NiPdIn2 (C2/m)

NiPdIn2 was modelled from NiAuIn2 (C2/m; itself made from NiIn by substitution) by replacing Au by Pd.

The geometry is from PBEsol (420 eV cutoff) under symmetry constraints. Values from the machine-learned potential PET-OMat-S follow a separate relaxation.

Computing times, on virtual CPUs of a shared Intel Xeon (Granite Rapids) server
Method | k-points | One run
PBEsol | 5×5×6 | 2 min on 2 CPUs
r2SCAN | 5×5×6 | 2.4 min on 2 CPUs
PET-OMat-S | n/a | under 1 s on 1 CPU
One run is the wall time to compute the 12-atom cell from scratch, at fixed geometry with those k-points, plus any analysis of its bands, orbitals and charges, which differs between methods.

The density of states is a broadened average over interpolated bands, and can be 20% or more from the value at the Fermi level itself. The properties listed below are for a state with no moment on Ni.

The crystal is monoclinic (C2/m). Its primitive cell in POSCAR format:
NiPdIn2
1.0
5.3801 -4.4051 0.0061
5.3801 4.4051 0.0061
-2.6839 0 4.6588
Ni In Pd
3 6 3
Direct
0.2554 0.2554 0.0048
0.7446 0.7446 0.9952
0.5 0.5 0.5
0.0862 0.582 0.319
0.418 0.9138 0.681
0 0 0
0.582 0.0862 0.319
0.9138 0.418 0.681
0.5 0.5 0
0 0 0.5
0.7449 0.7449 0.4975
0.2551 0.2551 0.5025

At 0 K, PET-OMat-S finds no imaginary vibration in a supercell of 24 atoms.

Property | PBEsol | PET-OMat-S
Formation energy (eV/atom) | −0.342 | −0.328
Volume per atom (Å³) | 18.41 | 19.34
Bulk modulus (GPa) | n/a | 102
Density of states within 0.4 eV of E_F (states/eV per atom) | 0.45 | n/a

It has no band gap in PBEsol.